Zr2CrWN4 (C2/m)

This crystal was derived from Zr2TiWN4 (C2/m; itself made from ZrTiN2 by substitution) by replacing Ti by Cr.

The geometry is from r2SCAN (VASP, 520 eV cutoff) under symmetry constraints. Values from PBEsol (GPAW) and the machine-learned potential SevenNet-l3i5 follow a separate relaxation.

Computing times, on virtual CPUs of a shared Intel Xeon server
Method | k-points | One run
r2SCAN (VASP) | 11×11×6 | not given
PBEsol (GPAW) | 11×11×6 | 7.2 min on 8 CPUs
SevenNet-l3i5 | n/a | under 1 s on 1 CPU
PBEsol+DMFT (w2dynamics) | 12×12×6 | not given
One run is the wall time to compute the 8-atom cell from scratch, at fixed geometry with those k-points, plus any analysis of its bands, orbitals and charges, which differs between methods. DMFT's k-points and times are for primitive cells, which can have fewer atoms, and one run covers its bands and all the iterations of its loop.

r2SCAN tends to overstate a metal's moments. The density of states is a broadened average over interpolated bands, and can be 20% or more from the value at the Fermi level itself. The spins were started parallel, and another order may lie lower.

Property | Method and value
Formation energy (eV/atom) | r2SCAN gives −1.189, SevenNet-l3i5 gives −0.848
Spin moment per atom (μB) | r2SCAN gives 0.36, PBEsol gives 0.33
Volume per atom (Å³) | r2SCAN gives 10.76, PBEsol gives 10.42, SevenNet-l3i5 gives 10.83
Bulk modulus (GPa) | SevenNet-l3i5 gives 209
Density of states at E_F (states/eV per atom) | r2SCAN gives 0.19, PBEsol gives 0.34

It has no band gap in r2SCAN, and the states at the Fermi level are mainly W d and Zr d. Dynamical mean-field theory (PBEsol+DMFT in w2dynamics; U = 5.7 eV and J = 0.7 eV on Cr d; a static U of 6 eV on N p) describes the paramagnet at 600 K. Such results depend on U and J, and some true Mott insulators stay metals. The paramagnet is a metal whose carriers scatter off the localised d electrons of Cr, so no mass enhancement is given. It has unscreened d moments of up to 2.7 μB.

At 0 K, SevenNet-l3i5 finds it unstable, with imaginary vibration in a supercell of 64 atoms (down to 109i cm⁻¹).

data_Zr2CrWN4
_symmetry_space_group_name_H-M 'C2/m'
_symmetry_Int_Tables_number 12
_cell_length_a 9.857
_cell_length_b 3.139
_cell_length_c 5.689
_cell_angle_alpha 90
_cell_angle_beta 102.12
_cell_angle_gamma 90
loop_
_atom_site_label
_atom_site_fract_x
_atom_site_fract_y
_atom_site_fract_z
N1 0.1182 0 0.3523
N2 0.3833 0 0.109
Cr1 0 0 0
Zr1 0.2378 0 0.7411
W1 0 0.5 0.5